Relaxed structures: Ge3Si3C2

Biaxial strain was applied to Ge3Si3C2 in the (001) plane. Positive strain is tensile. Indices refer to the conventional cell of the ordered crystal (Pm). The atoms and the rest of the lattice relaxed, so that the only stress is the imposed one.

Ge3Si3C2 (Pm), relaxed in r2SCAN (VASP):
{"group": "Pm", "cell": {"a": 5.948, "b": 3.515, "c": 6.205, "beta": 91.01}, "sites": [["C", "1b", 0.0352, 0.5, 0.3743], ["C", "1b", 0.9582, 0.5, 0.6169], ["Ge", "1a", 0.0577, 0, 0.7942], ["Ge", "1b", 0.3761, 0.5, 0.344], ["Ge", "1b", 0.621, 0.5, 0.6516], ["Si", "1a", 0.4602, 0, 0.8263], ["Si", "1a", 0.5485, 0, 0.1767], ["Si", "1a", 0.943, 0, 0.2161]]}

Ge3Si3C2 (Pm), relaxed in PBEsol (GPAW):
{"group": "Pm", "cell": {"a": 5.981, "b": 3.478, "c": 6.192, "beta": 91.24}, "sites": [["C", "1b", 0.0338, 0.5, 0.3766], ["C", "1b", 0.9595, 0.5, 0.6149], ["Ge", "1a", 0.0542, 0, 0.7948], ["Ge", "1b", 0.3717, 0.5, 0.3451], ["Ge", "1b", 0.625, 0.5, 0.6489], ["Si", "1a", 0.4563, 0, 0.8264], ["Si", "1a", 0.5532, 0, 0.1768], ["Si", "1a", 0.9463, 0, 0.2165]]}

Ge3Si3C2 (Pm), +0.5% biaxial strain in the (001) plane, relaxed in r2SCAN (VASP):
{"group": "Pm", "cell": {"a": 5.978, "b": 3.532, "c": 6.184, "beta": 91.04}, "sites": [["C", "1b", 0.0351, 0.5, 0.3739], ["C", "1b", 0.9582, 0.5, 0.6172], ["Ge", "1a", 0.0582, 0, 0.7942], ["Ge", "1b", 0.3757, 0.5, 0.3437], ["Ge", "1b", 0.6216, 0.5, 0.6523], ["Si", "1a", 0.4605, 0, 0.8255], ["Si", "1a", 0.5482, 0, 0.1776], ["Si", "1a", 0.9424, 0, 0.2157]]}

Ge3Si3C2 (Pm), +0.5% biaxial strain in the (001) plane, relaxed in PBEsol (GPAW):
{"group": "Pm", "cell": {"a": 6.01, "b": 3.496, "c": 6.157, "beta": 91.31}, "sites": [["C", "1b", 0.0335, 0.5, 0.3757], ["C", "1b", 0.9597, 0.5, 0.6156], ["Ge", "1a", 0.0551, 0, 0.7949], ["Ge", "1b", 0.3709, 0.5, 0.3443], ["Ge", "1b", 0.6259, 0.5, 0.6499], ["Si", "1a", 0.4567, 0, 0.8253], ["Si", "1a", 0.5528, 0, 0.1782], ["Si", "1a", 0.9454, 0, 0.2161]]}

Ge3Si3C2 (Pm), +1% biaxial strain in the (001) plane, relaxed in r2SCAN (VASP):
{"group": "Pm", "cell": {"a": 6.008, "b": 3.549, "c": 6.162, "beta": 91.06}, "sites": [["C", "1b", 0.035, 0.5, 0.3735], ["C", "1b", 0.9583, 0.5, 0.6174], ["Ge", "1a", 0.0587, 0, 0.7942], ["Ge", "1b", 0.3752, 0.5, 0.3432], ["Ge", "1b", 0.6222, 0.5, 0.653], ["Si", "1a", 0.4608, 0, 0.8248], ["Si", "1a", 0.5478, 0, 0.1786], ["Si", "1a", 0.9419, 0, 0.2153]]}

Ge3Si3C2 (Pm), +1% biaxial strain in the (001) plane, relaxed in PBEsol (GPAW):
{"group": "Pm", "cell": {"a": 6.04, "b": 3.513, "c": 6.12, "beta": 91.37}, "sites": [["C", "1b", 0.0333, 0.5, 0.3749], ["C", "1b", 0.9599, 0.5, 0.6163], ["Ge", "1a", 0.0558, 0, 0.7949], ["Ge", "1b", 0.37, 0.5, 0.3435], ["Ge", "1b", 0.6269, 0.5, 0.6508], ["Si", "1a", 0.457, 0, 0.8242], ["Si", "1a", 0.5525, 0, 0.1796], ["Si", "1a", 0.9447, 0, 0.2158]]}

Ge3Si3C2 (Pm), +1.5% biaxial strain in the (001) plane, relaxed in r2SCAN (VASP):
{"group": "Pm", "cell": {"a": 6.037, "b": 3.567, "c": 6.141, "beta": 91.07}, "sites": [["C", "1b", 0.0349, 0.5, 0.3731], ["C", "1b", 0.9583, 0.5, 0.6177], ["Ge", "1a", 0.0591, 0, 0.7943], ["Ge", "1b", 0.3748, 0.5, 0.3428], ["Ge", "1b", 0.6228, 0.5, 0.6536], ["Si", "1a", 0.461, 0, 0.8241], ["Si", "1a", 0.5476, 0, 0.1795], ["Si", "1a", 0.9414, 0, 0.215]]}

Ge3Si3C2 (Pm), +1.5% biaxial strain in the (001) plane, relaxed in PBEsol (GPAW):
{"group": "Pm", "cell": {"a": 6.07, "b": 3.531, "c": 6.088, "beta": 91.43}, "sites": [["C", "1b", 0.033, 0.5, 0.3743], ["C", "1b", 0.9601, 0.5, 0.6169], ["Ge", "1a", 0.0563, 0, 0.7949], ["Ge", "1b", 0.3691, 0.5, 0.3427], ["Ge", "1b", 0.6278, 0.5, 0.6515], ["Si", "1a", 0.4573, 0, 0.8231], ["Si", "1a", 0.5522, 0, 0.1809], ["Si", "1a", 0.9443, 0, 0.2157]]}

Ge3Si3C2 (Pm), +1.5% biaxial strain in the (001) plane, other dimensions held, relaxed in r2SCAN (VASP):
{"group": "Pm", "cell": {"a": 6.037, "b": 3.567, "c": 6.207, "beta": 91.03}, "sites": [["C", "1b", 0.0351, 0.5, 0.3746], ["C", "1b", 0.9581, 0.5, 0.6166], ["Ge", "1a", 0.0593, 0, 0.7935], ["Ge", "1b", 0.3756, 0.5, 0.3434], ["Ge", "1b", 0.6219, 0.5, 0.6525], ["Si", "1a", 0.4619, 0, 0.8251], ["Si", "1a", 0.5469, 0, 0.1783], ["Si", "1a", 0.9412, 0, 0.2162]]}

Ge3Si3C2 (Pm), +1.5% biaxial strain in the (001) plane, other dimensions held, relaxed in PBEsol (GPAW):
{"group": "Pm", "cell": {"a": 6.07, "b": 3.531, "c": 6.193, "beta": 91.25}, "sites": [["C", "1b", 0.0336, 0.5, 0.3764], ["C", "1b", 0.9595, 0.5, 0.6146], ["Ge", "1a", 0.0563, 0, 0.7933], ["Ge", "1b", 0.371, 0.5, 0.3447], ["Ge", "1b", 0.6262, 0.5, 0.6503], ["Si", "1a", 0.4586, 0, 0.825], ["Si", "1a", 0.5508, 0, 0.1788], ["Si", "1a", 0.944, 0, 0.217]]}
